Relaxed structures: Li2PbGeSe4

In Li2PbGeSe4, every Se atom was replaced by S or Te. Each began in the structure of Li2PbGeSe4, and the atoms and the lattice relaxed within its symmetry.

Li2PbGeSe4 (I-42m), relaxed in r2SCAN (our DFT code):
{"group": "I-42m", "cell": {"a": 6.864, "c": 8.148}, "sites": [["Ge", "2a", 0, 0, 0], ["Li", "4d", 0, 0.5, 0.25], ["Pb", "2b", 0, 0, 0.5], ["Se", "8i", 0.1997, 0.1997, 0.8353]]}

Li2PbGeSe4 (I-42m), relaxed in vdW-DF3-opt2 (Quantum ESPRESSO):
{"group": "I-42m", "cell": {"a": 6.84, "c": 8.064}, "sites": [["Ge", "2a", 0, 0, 0], ["Li", "4d", 0, 0.5, 0.25], ["Pb", "2b", 0, 0, 0.5], ["Se", "8i", 0.2017, 0.2017, 0.8331]]}

Li2PbGeSe4 (I-42m), relaxed in rev-vdW-DF2 (CP2K):
{"group": "I-42m", "cell": {"a": 6.925, "c": 8.232}, "sites": [["Ge", "2b", 0, 0, 0.5], ["Li", "4d", 0, 0.5, 0.25], ["Pb", "2a", 0, 0, 0], ["Se", "8i", 0.2013, 0.2013, 0.6669]]}

Li2PbGeS4 (I-42m), relaxed in vdW-DF3-opt2 (Quantum ESPRESSO):
{"group": "I-42m", "cell": {"a": 6.52, "c": 7.813}, "sites": [["Ge", "2a", 0, 0, 0], ["Li", "4d", 0, 0.5, 0.25], ["Pb", "2b", 0, 0, 0.5], ["S", "8i", 0.1986, 0.1986, 0.8364]]}

Li2PbGeS4 (I-42m), relaxed in rev-vdW-DF2 (CP2K):
{"group": "I-42m", "cell": {"a": 6.571, "c": 7.957}, "sites": [["Ge", "2a", 0, 0, 0], ["Li", "4d", 0, 0.5, 0.25], ["Pb", "2b", 0, 0, 0.5], ["S", "8i", 0.1978, 0.1978, 0.8368]]}

Li2PbGeTe4 (I-42m), unstable to distortion according to a learned potential, relaxed in PBEsol (our DFT code):
{"group": "I-42m", "cell": {"a": 7.426, "c": 8.281}, "sites": [["Ge", "2b", 0, 0, 0.5], ["Li", "4d", 0, 0.5, 0.25], ["Pb", "2a", 0, 0, 0], ["Te", "8i", 0.2045, 0.2045, 0.675]]}

Li2PbGeTe4 (I-42m), unstable to distortion according to a learned potential, relaxed in vdW-DF3-opt2 (Quantum ESPRESSO):
{"group": "I-42m", "cell": {"a": 7.429, "c": 8.537}, "sites": [["Ge", "2b", 0, 0, 0.5], ["Li", "4d", 0, 0.5, 0.25], ["Pb", "2a", 0, 0, 0], ["Te", "8i", 0.206, 0.206, 0.6702]]}

Li2PbGeTe4 (I-42m), unstable to distortion according to a learned potential, relaxed in rev-vdW-DF2 (CP2K):
{"group": "I-42m", "cell": {"a": 7.441, "c": 8.825}, "sites": [["Ge", "2b", 0, 0, 0.5], ["Li", "4d", 0, 0.5, 0.25], ["Pb", "2a", 0, 0, 0], ["Te", "8i", 0.2073, 0.2073, 0.6671]]}

Li2PbGeS4 (I-42m), held on the lattice of Li2PbGeSe4, relaxed in r2SCAN (our DFT code):
{"group": "I-42m", "cell": {"a": 6.864, "c": 8.15}, "sites": [["Ge", "2b", 0, 0, 0.5], ["Li", "4d", 0, 0.5, 0.25], ["Pb", "2a", 0, 0, 0], ["S", "8i", 0.1882, 0.1882, 0.6605]]}

Li2PbGeS4 (I-42m), held on the lattice of Li2PbGeSe4, relaxed in PBEsol (our DFT code):
{"group": "I-42m", "cell": {"a": 6.843, "c": 7.905}, "sites": [["Ge", "2a", 0, 0, 0], ["Li", "4d", 0, 0.5, 0.25], ["Pb", "2b", 0, 0, 0.5], ["S", "8i", 0.1888, 0.1888, 0.8338]]}

Li2PbGeS4 (I-42m), held on the lattice of Li2PbGeSe4, relaxed in vdW-DF3-opt2 (Quantum ESPRESSO):
{"group": "I-42m", "cell": {"a": 6.84, "c": 8.064}, "sites": [["Ge", "2b", 0, 0, 0.5], ["Li", "4d", 0, 0.5, 0.25], ["Pb", "2a", 0, 0, 0], ["S", "8i", 0.1906, 0.1906, 0.3369]]}

Li2PbGeS4 (I-42m), held on the lattice of Li2PbGeSe4, relaxed in rev-vdW-DF2 (CP2K):
{"group": "I-42m", "cell": {"a": 6.925, "c": 8.235}, "sites": [["Ge", "2b", 0, 0, 0.5], ["Li", "4d", 0, 0.5, 0.25], ["Pb", "2a", 0, 0, 0], ["S", "8i", 0.1894, 0.1894, 0.3377]]}
